Crystal record: Zr3Ni4SiGe3 (Imm2)

Zr3Ni4SiGe3 was modelled from Zr3Ni4Ge4 (Immm) by replacing 25% of the Ge by Si in an ordered pattern.

We optimised the atoms and lattice with plane-wave r2SCAN in VASP, keeping the symmetry. For comparison we relaxed it with the machine-learned potential MACE-MPA-0.

Computing times, on virtual CPUs of a shared Intel Xeon server
Method | k-points | One run
r2SCAN (VASP) | 8×8×8 | 4 min on 16 CPUs
MACE-MPA-0 | n/a | under 1 s on 1 CPU
One run is the wall time to compute the 11-atom cell from scratch, at fixed geometry with those k-points, plus any analysis of its bands, orbitals and charges, which differs between methods.

The properties listed below are for a state with no moment on Ni. The density of states is a broadened average over interpolated bands, and can be 20% or more from the value at the Fermi level itself.

data_Zr3Ni4SiGe3
_symmetry_space_group_name_H-M 'Imm2'
_symmetry_Int_Tables_number 44
_cell_length_a 3.907
_cell_length_b 12.882
_cell_length_c 6.462
_cell_angle_alpha 90
_cell_angle_beta 90
_cell_angle_gamma 90
loop_
_atom_site_label
_atom_site_fract_x
_atom_site_fract_y
_atom_site_fract_z
Ni1 0 0.329 0.6986
Ni2 0 0.3225 0.3003
Si1 0.5 0 0.305
Ge1 0 0.5 0.1972
Ge2 0 0.2138 0.9982
Zr1 0 0 0.0065
Zr2 0 0.1272 0.4985

Property | Method and value
Formation energy (eV/atom) | r2SCAN gives −0.795, MACE-MPA-0 gives −0.744
Volume per atom (Å³) | r2SCAN gives 14.79, MACE-MPA-0 gives 15.07
Bulk modulus (GPa) | MACE-MPA-0 gives 159
Density of states within 0.4 eV of E_F (states/eV per atom) | r2SCAN gives 0.42

It has no band gap in r2SCAN, and the states at the Fermi level are mainly Ni d and Zr d.

At 0 K, MACE-MPA-0 finds no imaginary vibration in a supercell of 44 atoms. Its r2SCAN energy of mixing from Zr3Ni4Ge4 and Zr3Ni4Si4 in the Immm structure is +13 meV/atom.